Relaxed structures: Mn2IrCo

Biaxial strain was applied to Mn2IrCo in the (001) plane. Positive strain is tensile. Indices refer to the conventional cell of the ordered crystal (C2/m). The atoms and the rest of the lattice relaxed, so that the only stress is the imposed one.

Mn2IrCo (C2/m), +1% biaxial strain in the (001) plane, spin-polarized, not the ground state, relaxed in PBEsol (VASP):
{"group": "C2/m", "cell": {"a": 8.393, "b": 2.586, "c": 4.286, "beta": 100.86}, "sites": [["Co", "2a", 0, 0, 0], ["Ir", "2d", 0, 0.5, 0.5], ["Mn", "4i", 0.2484, 0.5, 0.2319]]}

Mn2IrCo (C2/m), +2% biaxial strain in the (001) plane, spin-polarized, not the ground state, relaxed in PBEsol (VASP):
{"group": "C2/m", "cell": {"a": 8.476, "b": 2.612, "c": 4.267, "beta": 101.29}, "sites": [["Co", "2a", 0, 0, 0], ["Ir", "2d", 0, 0.5, 0.5], ["Mn", "4i", 0.2482, 0.5, 0.2363]]}

Mn2IrCo (C2/m), +3% biaxial strain in the (001) plane, spin-polarized, not the ground state, relaxed in PBEsol (VASP):
{"group": "C2/m", "cell": {"a": 8.56, "b": 2.637, "c": 4.243, "beta": 101.86}, "sites": [["Co", "2a", 0, 0, 0], ["Ir", "2d", 0, 0.5, 0.5], ["Mn", "4i", 0.248, 0.5, 0.237]]}

Mn2IrCo (C2/m), +3% biaxial strain in the (001) plane, other dimensions held, spin-polarized, not the ground state, relaxed in PBEsol (VASP):
{"group": "C2/m", "cell": {"a": 8.559, "b": 2.637, "c": 4.319, "beta": 100.66}, "sites": [["Co", "2a", 0, 0, 0], ["Ir", "2d", 0, 0.5, 0.5], ["Mn", "4i", 0.2486, 0.5, 0.2376]]}
